Ti2Fe4AlGa (P4/mmm)

Ti2Fe4AlGa was derived from TiFe2Al (P4/mmm) by making a 1 + 1 superlattice of Al and Ga (110) planes.

Structure relaxed by PBEsol in the program VASP. Also run on that structure: r2SCAN-L (VASP). Relaxed separately: the machine-learned potential PET-OMat-S and r2SCAN (our DFT code).

Computing times, on virtual CPUs of a shared AMD EPYC server
Method | k-points | One run
PBEsol (VASP) | 9×9×6 | not given
r2SCAN (our DFT code) | 9×9×6 | 70 s on 1 CPU
r2SCAN-L (VASP) | 9×9×6 | not given
PET-OMat-S | n/a | under 1 s on 1 CPU
PBEsol+DMFT (w2dynamics) | 8×8×6 | not given
One run is the wall time to compute the 8-atom cell from scratch, at fixed geometry with those k-points, plus any analysis of its bands, orbitals and charges, which differs between methods. DMFT's k-points and times are for primitive cells, which can have fewer atoms, and one run covers its bands and all the iterations of its loop.

r2SCAN-L is an orbital-free form of r2SCAN, which takes the density's Laplacian in place of the kinetic energy density. The density of states is a broadened average over interpolated bands, and can be 20% or more from the value at the Fermi level itself. The spins were started parallel, and another order may lie lower. The k-mesh alone can make changes of about 3% in the density of states, so its trend here is hardly resolved.

The crystal is tetragonal, P4/mmm (No. 123), with a = 4.103 Å, c = 5.681 Å. Its sites are Ga 1a (0, 0, 0); Al 1c (1/2, 1/2, 0); Ti 1b (0, 0, 1/2), 1d (1/2, 1/2, 1/2); Fe 4i (0, 1/2, 0.249).

Formation energy (eV/atom): PBEsol gives −0.406, PET-OMat-S gives −0.345, r2SCAN gives −0.138
Spin moment per atom (μB): PBEsol gives 0.14, r2SCAN gives 0.17, r2SCAN-L gives 0.14
Volume per atom (Å³): PBEsol gives 11.96, PET-OMat-S gives 12.48, r2SCAN gives 12.19
Bulk modulus (GPa): PET-OMat-S gives 149
Density of states within 0.4 eV of E_F (states/eV per atom): PBEsol gives 1.11, r2SCAN gives 0.79, r2SCAN-L gives 0.99

It has no band gap in PBEsol, and the states at the Fermi level are mainly Fe d. The hybrid HSE06 in our DFT code has no result, as its electronic state failed the program's own checks. The hybrid HSE12s in our DFT code has no result, as its electronic state failed the program's own checks. Dynamical mean-field theory (PBEsol+DMFT in w2dynamics; U = 6.6 eV and J = 0.82 eV on Fe d; U = 3.7 eV and J = 0.57 eV on Ti d) describes the paramagnet at 600 K. Such results depend on U and J. The paramagnet is a Fermi liquid. It has a mass enhancement of 1.5 and no large unscreened d moment.

At 0 K, PET-OMat-S finds no imaginary vibration in a supercell of 64 atoms.